Relaxed structures: MgCu7S5Se3

Biaxial strain was applied to MgCu7S5Se3 in the (0001) plane. Positive strain is tensile. Indices refer to the conventional cell of the ordered crystal (P3m1). The atoms and the rest of the lattice relaxed, so that the only stress is the imposed one.

MgCu7S5Se3 (P3m1), relaxed in SOGGA (VASP):
{"group": "P3m1", "cell": {"a": 3.687, "c": 24.829}, "sites": [["Cu", "1a", 0, 0, 0.495], ["Cu", "1b", "1/3", "2/3", 0.1329], ["Cu", "1b", "1/3", "2/3", 0.3833], ["Cu", "1b", "1/3", "2/3", 0.7446], ["Cu", "1c", "2/3", "1/3", 0.2488], ["Cu", "1c", "2/3", "1/3", 0.6284], ["Cu", "1c", "2/3", "1/3", 0.8627], ["Mg", "1a", 0, 0, 0.0107], ["S", "1a", 0, 0, 0.1077], ["S", "1b", "1/3", "2/3", 0.2235], ["S", "1b", "1/3", "2/3", 0.4713], ["S", "1b", "1/3", "2/3", 0.834], ["S", "1c", "2/3", "1/3", 0.7161], ["Se", "1a", 0, 0, 0.5903], ["Se", "1c", "2/3", "1/3", 0.3436], ["Se", "1c", "2/3", "1/3", 0.9576]]}

MgCu7S5Se3 (P3m1), +0.5% biaxial strain in the (0001) plane, relaxed in r2SCAN (VASP):
{"group": "P3m1", "cell": {"a": 3.759, "c": 24.823}, "sites": [["Cu", "1a", 0, 0, 0.495], ["Cu", "1b", "1/3", "2/3", 0.1316], ["Cu", "1b", "1/3", "2/3", 0.3825], ["Cu", "1b", "1/3", "2/3", 0.7448], ["Cu", "1c", "2/3", "1/3", 0.2482], ["Cu", "1c", "2/3", "1/3", 0.6281], ["Cu", "1c", "2/3", "1/3", 0.8637], ["Mg", "1a", 0, 0, 0.0083], ["S", "1a", 0, 0, 0.106], ["S", "1b", "1/3", "2/3", 0.2233], ["S", "1b", "1/3", "2/3", 0.4715], ["S", "1b", "1/3", "2/3", 0.8352], ["S", "1c", "2/3", "1/3", 0.7166], ["Se", "1a", 0, 0, 0.5914], ["Se", "1c", "2/3", "1/3", 0.3443], ["Se", "1c", "2/3", "1/3", 0.9597]]}

MgCu7S5Se3 (P3m1), +0.5% biaxial strain in the (0001) plane, relaxed in PBEsol (VASP):
{"group": "P3m1", "cell": {"a": 3.724, "c": 24.748}, "sites": [["Cu", "1a", 0, 0, 0.4947], ["Cu", "1b", "1/3", "2/3", 0.1324], ["Cu", "1b", "1/3", "2/3", 0.3831], ["Cu", "1b", "1/3", "2/3", 0.7442], ["Cu", "1c", "2/3", "1/3", 0.2486], ["Cu", "1c", "2/3", "1/3", 0.628], ["Cu", "1c", "2/3", "1/3", 0.8626], ["Mg", "1a", 0, 0, 0.0099], ["S", "1a", 0, 0, 0.1075], ["S", "1b", "1/3", "2/3", 0.2237], ["S", "1b", "1/3", "2/3", 0.4718], ["S", "1b", "1/3", "2/3", 0.8344], ["S", "1c", "2/3", "1/3", 0.7163], ["Se", "1a", 0, 0, 0.5908], ["Se", "1c", "2/3", "1/3", 0.3442], ["Se", "1c", "2/3", "1/3", 0.9582]]}

MgCu7S5Se3 (P3m1), +0.5% biaxial strain in the (0001) plane, relaxed in SOGGA (VASP):
{"group": "P3m1", "cell": {"a": 3.706, "c": 24.678}, "sites": [["Cu", "1a", 0, 0, 0.4946], ["Cu", "1b", "1/3", "2/3", 0.1328], ["Cu", "1b", "1/3", "2/3", 0.3833], ["Cu", "1b", "1/3", "2/3", 0.744], ["Cu", "1c", "2/3", "1/3", 0.2487], ["Cu", "1c", "2/3", "1/3", 0.6279], ["Cu", "1c", "2/3", "1/3", 0.8622], ["Mg", "1a", 0, 0, 0.0104], ["S", "1a", 0, 0, 0.1081], ["S", "1b", "1/3", "2/3", 0.2239], ["S", "1b", "1/3", "2/3", 0.4719], ["S", "1b", "1/3", "2/3", 0.834], ["S", "1c", "2/3", "1/3", 0.7161], ["Se", "1a", 0, 0, 0.5905], ["Se", "1c", "2/3", "1/3", 0.3442], ["Se", "1c", "2/3", "1/3", 0.9577]]}

MgCu7S5Se3 (P3m1), +1% biaxial strain in the (0001) plane, relaxed in r2SCAN (VASP):
{"group": "P3m1", "cell": {"a": 3.778, "c": 24.687}, "sites": [["Cu", "1a", 0, 0, 0.4946], ["Cu", "1b", "1/3", "2/3", 0.1316], ["Cu", "1b", "1/3", "2/3", 0.3826], ["Cu", "1b", "1/3", "2/3", 0.7442], ["Cu", "1c", "2/3", "1/3", 0.2483], ["Cu", "1c", "2/3", "1/3", 0.6274], ["Cu", "1c", "2/3", "1/3", 0.8633], ["Mg", "1a", 0, 0, 0.0081], ["S", "1a", 0, 0, 0.1064], ["S", "1b", "1/3", "2/3", 0.2238], ["S", "1b", "1/3", "2/3", 0.4721], ["S", "1b", "1/3", "2/3", 0.8352], ["S", "1c", "2/3", "1/3", 0.7165], ["Se", "1a", 0, 0, 0.5915], ["Se", "1c", "2/3", "1/3", 0.3449], ["Se", "1c", "2/3", "1/3", 0.9599]]}

MgCu7S5Se3 (P3m1), +1% biaxial strain in the (0001) plane, relaxed in PBEsol (VASP):
{"group": "P3m1", "cell": {"a": 3.743, "c": 24.605}, "sites": [["Cu", "1a", 0, 0, 0.4944], ["Cu", "1b", "1/3", "2/3", 0.1323], ["Cu", "1b", "1/3", "2/3", 0.3832], ["Cu", "1b", "1/3", "2/3", 0.7437], ["Cu", "1c", "2/3", "1/3", 0.2484], ["Cu", "1c", "2/3", "1/3", 0.6276], ["Cu", "1c", "2/3", "1/3", 0.8622], ["Mg", "1a", 0, 0, 0.0095], ["S", "1a", 0, 0, 0.1078], ["S", "1b", "1/3", "2/3", 0.2242], ["S", "1b", "1/3", "2/3", 0.4724], ["S", "1b", "1/3", "2/3", 0.8344], ["S", "1c", "2/3", "1/3", 0.7164], ["Se", "1a", 0, 0, 0.591], ["Se", "1c", "2/3", "1/3", 0.3447], ["Se", "1c", "2/3", "1/3", 0.9583]]}

MgCu7S5Se3 (P3m1), +1% biaxial strain in the (0001) plane, relaxed in SOGGA (VASP):
{"group": "P3m1", "cell": {"a": 3.724, "c": 24.529}, "sites": [["Cu", "1a", 0, 0, 0.4942], ["Cu", "1b", "1/3", "2/3", 0.1326], ["Cu", "1b", "1/3", "2/3", 0.3834], ["Cu", "1b", "1/3", "2/3", 0.7434], ["Cu", "1c", "2/3", "1/3", 0.2486], ["Cu", "1c", "2/3", "1/3", 0.6275], ["Cu", "1c", "2/3", "1/3", 0.8618], ["Mg", "1a", 0, 0, 0.0101], ["S", "1a", 0, 0, 0.1084], ["S", "1b", "1/3", "2/3", 0.2244], ["S", "1b", "1/3", "2/3", 0.4725], ["S", "1b", "1/3", "2/3", 0.8341], ["S", "1c", "2/3", "1/3", 0.7162], ["Se", "1a", 0, 0, 0.5907], ["Se", "1c", "2/3", "1/3", 0.3447], ["Se", "1c", "2/3", "1/3", 0.9578]]}

MgCu7S5Se3 (P3m1), +1.5% biaxial strain in the (0001) plane, relaxed in r2SCAN (VASP):
{"group": "P3m1", "cell": {"a": 3.797, "c": 24.561}, "sites": [["Cu", "1a", 0, 0, 0.4945], ["Cu", "1b", "1/3", "2/3", 0.1311], ["Cu", "1b", "1/3", "2/3", 0.3825], ["Cu", "1b", "1/3", "2/3", 0.7441], ["Cu", "1c", "2/3", "1/3", 0.2478], ["Cu", "1c", "2/3", "1/3", 0.6274], ["Cu", "1c", "2/3", "1/3", 0.8629], ["Mg", "1a", 0, 0, 0.0076], ["S", "1a", 0, 0, 0.1064], ["S", "1b", "1/3", "2/3", 0.2239], ["S", "1b", "1/3", "2/3", 0.4725], ["S", "1b", "1/3", "2/3", 0.8356], ["S", "1c", "2/3", "1/3", 0.7169], ["Se", "1a", 0, 0, 0.5919], ["Se", "1c", "2/3", "1/3", 0.3451], ["Se", "1c", "2/3", "1/3", 0.96]]}

MgCu7S5Se3 (P3m1), +1.5% biaxial strain in the (0001) plane, relaxed in PBEsol (VASP):
{"group": "P3m1", "cell": {"a": 3.761, "c": 24.467}, "sites": [["Cu", "1a", 0, 0, 0.494], ["Cu", "1b", "1/3", "2/3", 0.1321], ["Cu", "1b", "1/3", "2/3", 0.3832], ["Cu", "1b", "1/3", "2/3", 0.7432], ["Cu", "1c", "2/3", "1/3", 0.2483], ["Cu", "1c", "2/3", "1/3", 0.6272], ["Cu", "1c", "2/3", "1/3", 0.8618], ["Mg", "1a", 0, 0, 0.0092], ["S", "1a", 0, 0, 0.1081], ["S", "1b", "1/3", "2/3", 0.2245], ["S", "1b", "1/3", "2/3", 0.4729], ["S", "1b", "1/3", "2/3", 0.8346], ["S", "1c", "2/3", "1/3", 0.7165], ["Se", "1a", 0, 0, 0.5912], ["Se", "1c", "2/3", "1/3", 0.3452], ["Se", "1c", "2/3", "1/3", 0.9584]]}

MgCu7S5Se3 (P3m1), +1.5% biaxial strain in the (0001) plane, relaxed in SOGGA (VASP):
{"group": "P3m1", "cell": {"a": 3.742, "c": 24.382}, "sites": [["Cu", "1a", 0, 0, 0.4938], ["Cu", "1b", "1/3", "2/3", 0.1324], ["Cu", "1b", "1/3", "2/3", 0.3835], ["Cu", "1b", "1/3", "2/3", 0.7428], ["Cu", "1c", "2/3", "1/3", 0.2485], ["Cu", "1c", "2/3", "1/3", 0.6271], ["Cu", "1c", "2/3", "1/3", 0.8613], ["Mg", "1a", 0, 0, 0.0097], ["S", "1a", 0, 0, 0.1087], ["S", "1b", "1/3", "2/3", 0.2248], ["S", "1b", "1/3", "2/3", 0.4732], ["S", "1b", "1/3", "2/3", 0.8342], ["S", "1c", "2/3", "1/3", 0.7163], ["Se", "1a", 0, 0, 0.591], ["Se", "1c", "2/3", "1/3", 0.3452], ["Se", "1c", "2/3", "1/3", 0.9579]]}

MgCu7S5Se3 (P3m1), +1.5% biaxial strain in the (0001) plane, other dimensions held, relaxed in r2SCAN (VASP):
{"group": "P3m1", "cell": {"a": 3.797, "c": 24.957}, "sites": [["Cu", "1a", 0, 0, 0.4952], ["Cu", "1b", "1/3", "2/3", 0.1316], ["Cu", "1b", "1/3", "2/3", 0.3826], ["Cu", "1b", "1/3", "2/3", 0.7446], ["Cu", "1c", "2/3", "1/3", 0.2483], ["Cu", "1c", "2/3", "1/3", 0.628], ["Cu", "1c", "2/3", "1/3", 0.8634], ["Mg", "1a", 0, 0, 0.0078], ["S", "1a", 0, 0, 0.1059], ["S", "1b", "1/3", "2/3", 0.2235], ["S", "1b", "1/3", "2/3", 0.4717], ["S", "1b", "1/3", "2/3", 0.8351], ["S", "1c", "2/3", "1/3", 0.7166], ["Se", "1a", 0, 0, 0.5918], ["Se", "1c", "2/3", "1/3", 0.3447], ["Se", "1c", "2/3", "1/3", 0.9598]]}

MgCu7S5Se3 (P3m1), +1.5% biaxial strain in the (0001) plane, other dimensions held, relaxed in PBEsol (VASP):
{"group": "P3m1", "cell": {"a": 3.761, "c": 24.891}, "sites": [["Cu", "1a", 0, 0, 0.4947], ["Cu", "1b", "1/3", "2/3", 0.1326], ["Cu", "1b", "1/3", "2/3", 0.3831], ["Cu", "1b", "1/3", "2/3", 0.744], ["Cu", "1c", "2/3", "1/3", 0.2487], ["Cu", "1c", "2/3", "1/3", 0.6278], ["Cu", "1c", "2/3", "1/3", 0.8623], ["Mg", "1a", 0, 0, 0.0094], ["S", "1a", 0, 0, 0.1075], ["S", "1b", "1/3", "2/3", 0.224], ["S", "1b", "1/3", "2/3", 0.4719], ["S", "1b", "1/3", "2/3", 0.8342], ["S", "1c", "2/3", "1/3", 0.7161], ["Se", "1a", 0, 0, 0.591], ["Se", "1c", "2/3", "1/3", 0.3446], ["Se", "1c", "2/3", "1/3", 0.9583]]}

MgCu7S5Se3 (P3m1), +1.5% biaxial strain in the (0001) plane, other dimensions held, relaxed in SOGGA (VASP):
{"group": "P3m1", "cell": {"a": 3.742, "c": 24.828}, "sites": [["Cu", "1a", 0, 0, 0.4946], ["Cu", "1b", "1/3", "2/3", 0.1329], ["Cu", "1b", "1/3", "2/3", 0.3834], ["Cu", "1b", "1/3", "2/3", 0.7438], ["Cu", "1c", "2/3", "1/3", 0.2488], ["Cu", "1c", "2/3", "1/3", 0.6278], ["Cu", "1c", "2/3", "1/3", 0.8619], ["Mg", "1a", 0, 0, 0.0099], ["S", "1a", 0, 0, 0.1081], ["S", "1b", "1/3", "2/3", 0.2242], ["S", "1b", "1/3", "2/3", 0.472], ["S", "1b", "1/3", "2/3", 0.8339], ["S", "1c", "2/3", "1/3", 0.716], ["Se", "1a", 0, 0, 0.5908], ["Se", "1c", "2/3", "1/3", 0.3446], ["Se", "1c", "2/3", "1/3", 0.9577]]}
